Trigonal Hg4SnSe2Te3 from first principles

Hg4SnSe2Te3 was built from Pb4SnSe2Te3 (R3m; itself made from Pb4SnTe5 by substitution) by replacing Pb by Hg.

The geometry is from r2SCAN (VASP, 500 eV cutoff) under symmetry constraints. Values from PBEsol (VASP) and the machine-learned potential PET-OMAD-S follow a separate relaxation.

Computing times, on virtual CPUs of a shared AMD EPYC server
Method | k-points | One run
r2SCAN (VASP) | 8×8×8 | 4.8 min on 6 CPUs
PBEsol (VASP) | 8×8×8 | 2.6 min on 4 CPUs
rSCAN (VASP) | 8×8×8 | 43 min on 2 CPUs
HSEsol (VASP) | 4×4×4 | 30 min on 16 CPUs
HSE06 (VASP) | 4×4×4 | 30 min on 16 CPUs
PET-OMAD-S | n/a | under 1 s on 1 CPU
One run is the wall time to compute the 10-atom cell from scratch, at fixed geometry with those k-points, plus any analysis of its bands, orbitals and charges, which differs between methods.

A machine-learned potential finds that this structure, once disturbed, distorts and gains at least 87 meV per atom. The density of states is a broadened average over interpolated bands, and can be 20% or more from the value at the Fermi level itself.

The crystal is trigonal, R3m (No. 160, hexagonal axes), with a = 4.248 Å, c = 52.044 Å. Its sites are Se 3a (0, 0, 0.5026), 3a (0, 0, 0.8983); Sn 3a (0, 0, 0.9984); Te 3a (0, 0, 0.7003), 3a (0, 0, 0.1030), 3a (0, 0, 0.2971); Hg 3a (0, 0, 0.5919), 3a (0, 0, 0.1985), 3a (0, 0, 0.8055), 3a (0, 0, 0.4045).

Property | Method and value
Formation energy (eV/atom) | r2SCAN gives −0.128, PBEsol gives −0.134, PET-OMAD-S gives −0.132
Volume per atom (Å³) | r2SCAN gives 27.11, PBEsol gives 26.03, PET-OMAD-S gives 25.87
Density of states at E_F (states/eV per atom) | r2SCAN gives 0.27, PBEsol gives 0.29

It has no band gap in r2SCAN.

At 0 K, PET-OMAD-S finds it unstable, with imaginary vibration at the zone centre (down to 43i cm⁻¹).